Ti2Ta2Zn (Fmmm)

The starting structure is a calculated one from the Alexandria database (agm005872919).

Method
r2SCAN: meta-GGA DFT (our DFT code), gave the structure
HSE06: hybrid DFT (our DFT code), at the r2SCAN geometry
PBEsol: plane-wave DFT (our DFT code), relaxed for itself
PET-OMat-S: machine-learned potential, relaxed for itself

Computing times, on virtual CPUs of a shared AMD EPYC server
Method | k-points | One run
r2SCAN (our DFT code) | 13×13×13 | 1.8 min on 1 CPU
r2SCAN (VASP) | 13×13×13 | not given
PBEsol (our DFT code) | 13×13×13 | 61 s on 1 CPU
r2SCAN+SOC (our DFT code) | 13×13×13 | 83 s on 4 CPUs
HSE06 (our DFT code) | 12×12×12 | 29 s on 16 CPUs
PET-OMat-S | n/a | under 1 s on 1 CPU
PBEsol+DMFT (w2dynamics) | 12×12×12 | not given
One run is the wall time to compute the 5-atom cell from scratch, at fixed geometry with those k-points, plus any analysis of its bands, orbitals and charges, which differs between methods. DMFT's k-points and times are for primitive cells, which can have fewer atoms, and one run covers its bands and all the iterations of its loop.

HSE06 tends to make a metal's bands too wide and its moments too large, so a GGA is often nearer to measurement. The density of states is a broadened average over interpolated bands, and can be 20% or more from the value at the Fermi level itself.

Structure
The crystal is orthorhombic (Fmmm). Its primitive cell in POSCAR format:
Ti2Ta2Zn
1.0
1.786 2.155 0
-1.786 2.155 0
1.786 0 10.9812
Ti Zn Ta
2 1 2
Direct
0.5958 0.4042 0.8084
0.4042 0.5958 0.1916
0 0 0
0.805 0.195 0.39
0.195 0.805 0.61

Properties
Property | Method and value
Formation energy (eV/atom) | r2SCAN gives −0.032, PBEsol gives −0.035, PET-OMat-S gives −0.044
Volume per atom (Å³) | r2SCAN gives 16.91, PBEsol gives 16.48, PET-OMat-S gives 17.19
Bulk modulus (GPa) | PBEsol gives 141
Density of states at E_F (states/eV per atom) | r2SCAN gives 1.21, HSE06 gives 0.76, PBEsol gives 1.27

It has no band gap in r2SCAN, and the states at the Fermi level are mainly Ti d and Ta d. It has none in HSE06 either. Dynamical mean-field theory (PBEsol+DMFT in w2dynamics; U = 3.7 eV and J = 0.57 eV on Ti d) describes the paramagnet at 600 K. Such results depend on U and J. The paramagnet is a Fermi liquid. It has a mass enhancement of 1.2 and no large unscreened d moment.

Stability
At 0 K, PBEsol finds no imaginary vibration at the zone centre, though PET-OMat-S finds it unstable against strain.